Crystal record: RbZn2BO3F2 (R32)

This crystal was built from CsBe2BO3F2 (R32) by replacing Cs by Rb, then replacing Be by Zn.

How was it computed?
We optimised the atoms and lattice with plane-wave PBE in VASP, keeping the symmetry. We then ran mBJ (VASP) on the result. For comparison we relaxed it with the machine-learned potential SevenNet-l3i5.

Computing times, on virtual CPUs of a shared server
Method | k-points | One run
PBE (VASP) | 7×7×7 | 2.9 min on 2 CPUs
mBJ (VASP) | 7×7×7 | 5.8 min on 2 CPUs
SevenNet-l3i5 | n/a | under 1 s on 1 CPU
One run is the wall time to compute the 9-atom cell from scratch, at fixed geometry with those k-points, plus any analysis of its bands, orbitals and charges, which differs between methods.

In PBE, the valence edge lies off the points of symmetry and was only roughly located, which at times puts the hole mass 10% or more off.

What does the calculation predict?
Band gap (eV): PBE gives 3.39, mBJ gives 6.41
Formation energy (eV/atom): PBE gives −2.182, SevenNet-l3i5 gives −2.205
Volume per atom (Å³): PBE gives 17.86, SevenNet-l3i5 gives 17.91
Bulk modulus (GPa): SevenNet-l3i5 gives 27
Harmonic-mean electron mass (m_e): PBE gives 0.549, mBJ gives 0.707
Harmonic-mean hole mass (m_e): PBE gives 2.03, mBJ gives 2.70

In PBE the gap is indirect; the valence edge is mainly O p and Zn d; the conduction edge is mainly Zn s and O s.

What is known of its stability?
At 0 K, SevenNet-l3i5 finds no imaginary vibration in a supercell of 72 atoms.

Where are the atoms?
The crystal is trigonal (R32). Its primitive cell in extended XYZ format, in Å:
9
Lattice="4.9864 0 0 2.4932 -4.3183 0 0 2.8789 -7.4666" pbc="T T T"
Zn 4.986 0 -4.5
Zn 2.493 -1.439 -2.966
B 2.493 1.439 -3.733
O 1.112 1.439 -3.733
O 3.184 0.243 -3.733
O 5.677 -1.683 -3.733
F 4.986 0 -6.407
F 2.493 -1.439 -1.059
Rb 0 0 0

Rb has 6 F at 3.07 Å; Zn has 1 F at 1.91 and 3 O at 1.97 Å; B has 3 O at 1.38 Å.